Computed properties of LaAuAlSi2 (I4mm)

This crystal was built from LaPtAlSi2 (I4mm) by replacing Pt by Au.

r2SCAN: meta-GGA DFT (our DFT code), gave the structure
PBEsol: plane-wave DFT (our DFT code), relaxed for itself

Computing times, on virtual CPUs of a shared AMD EPYC server
Method | k-points | One run
r2SCAN (our DFT code) | 9×9×9 | 41 s on 1 CPU
PBEsol (our DFT code) | 9×9×9 | 23 s on 1 CPU
r2SCAN+D3(BJ)-ATM (our DFT code) | 9×9×9 | 29 s on 1 CPU
SCAN+rVV10 (VASP) | 9×9×9 | not given
HSE06 (our DFT code) | 7×7×7 | 74 s on 2 CPUs
One run is the wall time to compute the 5-atom cell from scratch, at fixed geometry with those k-points, plus any analysis of its bands, orbitals and charges, which differs between methods.

The plasma energy is the unscreened one, from the bands' slopes on the Fermi surface, which was sampled on a fine grid of its own, and not on the k-mesh. It is not the plasmon's energy, which is shifted by transitions between bands. Among metals that have been measured, Drude fits to optical data mostly come within 10% of such values for simple and noble metals. They are up to about 40% lower for transition metals and their compounds, and lower still for strongly correlated ones. The mean over directions is a root mean square, and can be far from the value in any one direction: here the values in the basal plane and along c differ by a factor of up to 1.9. Spin-orbit coupling can matter with Au: in tests on metals with 5d elements, it lowered the plasma energy by 5% typically and 17% at most. The resistivity is only the part that phonons cause in a perfect, ordered crystal, by the Boltzmann equation with harmonic phonons and no thermal expansion. In tests, half of 74 compounds measured 1.1 to 2 times r2SCAN's value, or 1.2 to 2.1 times PBEsol's, in part from their defects. A quarter measured more, carbides often several times as much, and a few about a third less than was computed. Spin-orbit coupling is left out, and can matter with Au: in tests with Ta, W, Re, Ir and Pt, leaving it out put the resistivity 4 to 36% low. The mean over directions is the inverse of the mean conductivity, and is near a polycrystal's value.

The crystal is tetragonal (I4mm). Its primitive cell in POSCAR format:
LaAuAlSi2
1.0
-4.4818 0 0
0 4.4818 0
2.2409 -2.2409 -4.9463
Al Si La Au
1 2 1 1
Direct
0.3886 0.3886 0.7772
0.7632 0.2632 0.5265
0.2632 0.7632 0.5265
0.009 0.009 0.0181
0.6421 0.6421 0.2842

Property | r2SCAN | PBEsol
Formation energy (eV/atom) | −0.558 | −0.588
Volume per atom (Å³) | 19.87 | 19.40
Resistivity from phonons at 300 K (mean over directions), in μΩ cm | 26.9 | 24.0
Drude plasma energy (mean over directions), in eV | 5.06 | 4.91

It has no band gap in r2SCAN. It has none in HSE06 either. Local-orbital BLYP in the program SIESTA disagrees on the volume per atom, giving 21.69 Å³.

At 0 K, r2SCAN finds no imaginary vibration in a supercell of 135 atoms.